Ga6N2Sb3As (P1)

Ga6N2Sb3As was built from Ga3NAs2 (Imm2; itself made from GaAs by substitution) by replacing 75% of the As by Sb in an ordered pattern.

How was it computed?
The geometry is from PBEsol (our DFT code, 420 eV cutoff). Single-point runs followed with the hybrid HSE06 (VASP). Values from the machine-learned potential PET-OMAD-S follow a separate relaxation.

Computing times, on virtual CPUs of a shared AMD EPYC server
Method | k-points | One run
PBEsol (our DFT code) | 5×6×6 | 3.2 min on 1 CPU
r2SCAN (our DFT code) | 5×6×6 | 2.3 min on 2 CPUs
HSE06 (VASP) | 6×6×6 | not given
PET-OMAD-S | n/a | under 1 s on 1 CPU
One run is the wall time to compute the 12-atom cell from scratch, at fixed geometry with those k-points, plus any analysis of its bands, orbitals and charges, which differs between methods. HSE06 (VASP) takes its exact exchange from every second k-point along each axis.

HSE06 tends to make a metal's bands too wide and its moments too large, so a GGA is often nearer to measurement. The density of states is a broadened average over interpolated bands, and can be 20% or more from the value at the Fermi level itself.

Where are the atoms?
The crystal is triclinic (P1). Its primitive cell in POSCAR format:
Ga6N2Sb3As
1.0
3.8717 0.0056 -5.4413
3.8782 -0.0084 5.4459
-1.937 -5.8701 -2.7154
N Ga Sb As
2 6 3 1
Direct
0.1234 0.3667 0.9895
0.6285 0.8799 0.0043
0.5257 0.864 0.7408
0.006 0.3373 0.7281
0.0255 0.606 0.2597
0.5313 0.1125 0.2874
0.9597 0.0406 0.9973
0.4623 0.5271 0.9863
0.1206 0.7137 0.6694
0.1233 0.0424 0.3274
0.6213 0.5442 0.3319
0.6225 0.2155 0.6778

What does the calculation predict?
Formation energy (eV/atom): PBEsol gives −0.067, PET-OMAD-S gives −0.086
Volume per atom (Å³): PBEsol gives 20.65, PET-OMAD-S gives 20.54
Bulk modulus (GPa): PBEsol gives 72, PET-OMAD-S gives 71
Density of states within 0.4 eV of E_F (states/eV per atom): PBEsol gives 0.13, HSE06 gives 0.08

It has no band gap in PBEsol. It has none in HSE06 either. The hybrid HSE06 in our DFT code has no result, as it relaxes the crystal to another structure.

What is known of its stability?
At 0 K, PBEsol finds no imaginary vibration at the zone centre, though r2SCAN in our DFT code finds it unstable, with imaginary vibration at the zone centre (down to 39i cm⁻¹). Its PBEsol energy of mixing from Ga3NAs2 and Ga3NSb2 in the Imm2 structure is +14 meV/atom.